Relaxed structures: Be3ZnO4

Films of Be3ZnO4 with (010) faces were cut to different thicknesses. Each has the bulk's composition, and bare surfaces. Indices refer to the conventional cell of the ordered crystal (Amm2). The in-plane lattice was held at the bulk's, and all atoms relaxed.

The (010) surface of Be3ZnO4 (Amm2), 6.8 Å film, relaxed in PBE (VASP):
16
Lattice="7.273 0 0 0 2.7995 0 0 0 19.0852" pbc="T T F"
O 6.288 0 6.284
Zn 4.874 1.4 6.353
O 3.082 1.4 6.557
Be 0.341 0 6.851
Be 2.441 1.4 7.916
O 1.239 0 8.049
Be 0.209 0 9.311
O 3.346 1.4 9.287
Be 3.845 0 9.774
O 6.982 1.4 9.798
O 4.875 0 11.036
Be 6.077 1.4 11.169
Be 3.978 0 12.234
O 6.719 1.4 12.528
Zn 1.237 1.4 12.733
O 2.651 0 12.801

The (010) surface of Be3ZnO4 (Amm2), 10.2 Å film, relaxed in PBE (VASP):
24
Lattice="7.273 0 0 0 2.7995 0 0 0 22.482" pbc="T T F"
O 2.924 1.4 6.706
Be 0.62 0 7.119
Zn 4.769 1.4 7.235
O 6.383 0 7.371
Be 2.45 1.4 8.18
O 1.396 0 8.411
Be 7.122 0 9.109
O 3.708 1.4 9.218
O 6.895 1.4 9.906
Be 3.74 0 10.083
O 2.521 0 11.241
O 4.976 0 11.241
Zn 1.217 1.4 11.241
Be 5.822 1.4 11.241
Be 3.74 0 12.399
O 6.895 1.4 12.576
O 3.708 1.4 13.264
Be 7.122 0 13.373
O 1.396 0 14.071
Be 2.45 1.4 14.302
O 6.383 0 15.111
Zn 4.769 1.4 15.247
Be 0.62 0 15.363
O 2.924 1.4 15.776

The (010) surface of Be3ZnO4 (Amm2), 17.0 Å film, relaxed in PBE (VASP):
40
Lattice="7.273 0 0 0 2.7995 0 0 0 29.2756" pbc="T T F"
O 1.632 1.4 6.752
Be 0.966 0 6.977
O 6.585 0 7.57
Zn 5.336 1.4 7.964
Be 2.181 1.4 8.306
O 1.534 0 8.819
Be 7.252 0 9.142
O 3.794 1.4 9.103
O 6.838 1.4 9.943
Be 3.78 0 10.098
Zn 1.278 1.4 11.14
O 2.598 0 11.197
Be 5.916 1.4 11.344
O 5.006 0 11.369
Be 3.615 0 12.429
O 7.171 1.4 12.577
O 3.441 1.4 13.311
Be 0.044 0 13.478
O 1.383 0 14.638
O 6.201 0 14.638
Be 2.306 1.4 14.638
Zn 4.91 1.4 14.638
Be 0.044 0 15.798
O 3.441 1.4 15.965
O 7.171 1.4 16.699
Be 3.615 0 16.846
O 5.006 0 17.907
Be 5.916 1.4 17.931
O 2.598 0 18.078
Zn 1.278 1.4 18.136
Be 3.78 0 19.177
O 6.838 1.4 19.333
Be 7.252 0 20.133
O 3.794 1.4 20.172
O 1.534 0 20.456
Be 2.181 1.4 20.969
Zn 5.336 1.4 21.312
O 6.585 0 21.706
Be 0.966 0 22.298
O 1.632 1.4 22.523
